Relaxed structures: SnS2

The amount of Al in strained SnS2 was varied, by putting it in place of one Sn atom in cells of 27 and 12 atoms. In each cell the atoms and the lattice normal to the strained plane relaxed.

Al substituting for Sn in SnS2 (P-3m1), under -2.4% of biaxial strain in the (0001) plane, 11.1% Al, relaxed in PBE+D3(BJ) (VASP):
{"group": "R-3m", "cell": {"a": 10.738, "c": 17.02}, "sites": [["Al", "3a", 0, 0, 0], ["S", "18h", 0.1055, 0.211, 0.0847], ["S", "18h", 0.1105, 0.5552, 0.0877], ["S", "18h", 0.1109, 0.2218, 0.7554], ["Sn", "6c", 0, 0, 0.3335], ["Sn", "18f", 0, 0.3301, 0]]}

Al substituting for Sn in SnS2 (P-3m1), under -2.4% of biaxial strain in the (0001) plane, 25% Al, relaxed in PBE+D3(BJ) (VASP):
{"group": "C2/m", "cell": {"a": 10.973, "b": 7.159, "c": 8.189, "beta": 130.81}, "sites": [["Al", "2a", 0, 0, 0], ["S", "4i", 0.1982, 0, 0.6718], ["S", "4i", 0.2137, 0.5, 0.6867], ["S", "8j", 0.0486, 0.2391, 0.837], ["Sn", "2b", 0, 0.5, 0], ["Sn", "4f", 0.25, 0.25, 0.5]]}
